Crystal record: CdGa2AsPO7 (R3)

This crystal was derived from CaGa2As2O7 (R32) by replacing 50% of the As by P in an ordered pattern, then replacing Ca by Cd.

Method
Structure relaxed by HSE06 in the program VASP. Relaxed separately: r2SCAN (VASP) and the machine-learned potential SevenNet-0+D3(BJ).

Computing times, on virtual CPUs of a shared Intel Xeon server
Method | k-points | One run
HSE06 (VASP) | 3×3×3 | 5.6 min on 16 CPUs
r2SCAN (VASP) | 6×6×6 | 3.7 min on 6 CPUs
TM (VASP) | 6×6×6 | 14 min on 4 CPUs
sX-LDA (VASP) | 3×3×3 | 6 min on 12 CPUs
SevenNet-0+D3(BJ) | n/a | under 1 s on 1 CPU
One run is the wall time to compute the 12-atom cell from scratch, at fixed geometry with those k-points, plus any analysis of its bands, orbitals and charges, which differs between methods. Semilocal runs correct the energies, forces and stresses of HSE06 (VASP) for a coarse k-mesh, and a single run's time leaves them out.

A machine-learned potential finds that this structure, once disturbed, distorts and gains at least 16 meV per atom. The formation energy's elemental references include orthorhombic P. The HSE06 k-mesh is coarse, which can put its gap about 0.05 eV off.

Structure
The crystal is trigonal (R3). Its primitive cell in fractional coordinates:
a, b, c = 5.093, 5.093, 8.387 Å; α, β, γ = 90°, 107.67°, 120°
O 0.9971 0.4985 0.4956
O 0.5094 0.9718 0.8127
O 0.8409 0.5377 0.8127
O 0.275 0.3032 0.8127
O 0.1468 0.7114 0.1851
O 0.7497 0.0383 0.1851
O 0.4737 0.4354 0.1851
Cd 0.0015 0.0007 0.0022
Ga 0.8476 0.4238 0.2714
Ga 0.1454 0.5727 0.7181
P 0.4785 0.2392 0.7177
As 0.5344 0.7672 0.3016

Properties
Property | HSE06 | r2SCAN | SevenNet-0+D3(BJ)
Band gap (eV) | 3.82 | 2.97 | n/a
Formation energy (eV/atom) | −1.632 | −1.711 | −1.567
Volume per atom (Å³) | 14.70 | 14.62 | 14.68
Harmonic-mean electron mass (m_e) | n/a | 0.772 | n/a

In HSE06 the gap is indirect; the valence edge is mainly O p and P p.

Stability
At 0 K, SevenNet-0+D3(BJ) finds it unstable, with imaginary vibration at the zone centre (down to 80i cm⁻¹).